TiMo4AlC2 (P-6m2)

TiMo4AlC2 was built from TiNb4AlC2 (P-6m2; itself made from Nb2AlC by substitution) by replacing Nb by Mo.

Structure relaxed by r2SCAN in our DFT code. Relaxed separately: the hybrid HSE06 (our DFT code), PBEsol (our DFT code) and the machine-learned potential MACE-MPA-0.

Computing times, on virtual CPUs of a shared AMD EPYC server
Method | k-points | One run
r2SCAN (our DFT code) | 14×14×3 | 66 s on 1 CPU
r2SCAN (VASP) | 14×14×3 | not given
PBEsol (our DFT code) | 14×14×3 | 29 s on 1 CPU
r2SCAN+SOC (our DFT code) | 14×14×3 | 2.4 min on 1 CPU
TM (VASP) | 14×14×3 | not given
HSE06 (our DFT code) | 11×11×3 | 64 s on 4 CPUs
MACE-MPA-0 | n/a | under 1 s on 1 CPU
One run is the wall time to compute the 8-atom cell from scratch, at fixed geometry with those k-points, plus any analysis of its bands, orbitals and charges, which differs between methods.

A machine-learned potential finds that this structure, once disturbed, distorts and gains at least 18 meV per atom. The formation energy's elemental references include diamond-cubic C. HSE06 tends to make a metal's bands too wide and its moments too large, so a GGA is often nearer to measurement. The density of states is a broadened average over interpolated bands, and can be 20% or more from the value at the Fermi level itself.

Hexagonal, P-6m2 (No. 187), with a = 3.021 Å, c = 13.654 Å
C 2h (1/3, 2/3, 0.2544)
Al 1f (2/3, 1/3, 1/2)
Ti 1a (0, 0, 0)
Mo 2i (2/3, 1/3, 0.1676), 2g (0, 0, 0.3426)

At 0 K, PBEsol finds it unstable against strain.

Formation energy (eV/atom): r2SCAN gives −0.162, HSE06 gives −0.160, PBEsol gives −0.168, MACE-MPA-0 gives −0.166
Volume per atom (Å³): r2SCAN gives 13.49, HSE06 gives 13.29, PBEsol gives 13.27, MACE-MPA-0 gives 13.43
Density of states at E_F (states/eV per atom): r2SCAN gives 0.54, HSE06 gives 0.36, PBEsol gives 0.63
Highest phonon at Γ (cm⁻¹): HSE06 gives 682, PBEsol gives 669, MACE-MPA-0 gives 432

It has no band gap in r2SCAN, and the states at the Fermi level are mainly Mo d and Ti d. It has none in HSE06 either.